Tetragonal Ti3Ni4Bi4 from first principles

Ti3Ni4Bi4 was modelled from Ti3Pt4Bi4 (I-42m) by replacing Pt by Ni.

HSE06: hybrid DFT (VASP), gave the structure
r2SCAN: meta-GGA DFT (VASP), relaxed for itself
SevenNet-0+D3(BJ): machine-learned potential, relaxed for itself
PBEsol: plane-wave DFT (VASP), relaxed for itself

Computing times, on virtual CPUs of a shared Intel Xeon server
Method | k-points | One run
HSE06 (VASP) | 2×2×2 | not given
PBEsol (VASP) | 5×5×5 | not given
r2SCAN (VASP) | 5×5×5 | not given
mTASK (VASP) | 5×5×5 | not given
SevenNet-0+D3(BJ) | n/a | under 1 s on 1 CPU
PBEsol+DMFT (w2dynamics) | 6×6×6 | 14 min on 8 CPUs
One run is the wall time to compute the 11-atom cell from scratch, at fixed geometry with those k-points, plus any analysis of its bands, orbitals and charges, which differs between methods. Semilocal runs correct the energies, forces and stresses of HSE06 (VASP) for a coarse k-mesh, and a single run's time leaves them out. DMFT's k-points and times are for primitive cells, which can have fewer atoms, and one run covers its bands and all the iterations of its loop.

The properties listed below are for a state with no moment on Ni. Spin-orbit coupling is left out of the properties listed below, though the crystal holds Bi. The HSE06 k-mesh is coarse, which can put its gap about 0.1 eV off.

Property | HSE06 | r2SCAN | SevenNet-0+D3(BJ) | PBEsol
Band gap (eV) | 0.69 | 0.57 | n/a | 0.44
Formation energy (eV/atom) | −0.372 | −0.317 | −0.289 | −0.303
Volume per atom (Å³) | 19.28 | 19.61 | 19.34 | 19.22
Bulk modulus (GPa) | n/a | n/a | 123 | n/a
Harmonic-mean electron mass (m_e) | n/a | 1.344 | n/a | 0.662
Harmonic-mean hole mass (m_e) | n/a | 0.79 | n/a | 0.80

In HSE06 the gap is indirect; the valence edge is mainly Ti d and Bi p; the conduction edge is mainly Ti d and Ni d. Dynamical mean-field theory (PBEsol+DMFT in w2dynamics; U = 8.5 eV and J = 0.93 eV on Ni d; U = 3.7 eV and J = 0.57 eV on Ti d) describes the paramagnet at 600 K. Such results depend on U and J, and a gap is typically 0.6 eV off. The paramagnet is an insulator, whose states are 70% Ti and Ni d just below the gap and 89% just above. It has a gap of about 0.4 eV and no large unscreened d moment.

At 0 K, SevenNet-0+D3(BJ) finds no imaginary vibration at the zone centre.

The crystal is tetragonal (I-42m). Its primitive cell in POSCAR format:
Ti3Ni4Bi4
1.0
-2.995 -5.9113 -2.995
2.995 -5.9113 2.995
-2.995 5.9113 2.995
Ti Ni Bi
3 4 4
Direct
0 0 0
0.25 0.75 0.5
0.75 0.25 0.5
0.8978 0.3619 0
0.6381 0.6381 0.5359
0.3619 0.8978 0
0.1022 0.1022 0.4641
0 0.5 0.5
0.5 0 0.5
0.2692 0.2692 0
0.7308 0.7308 0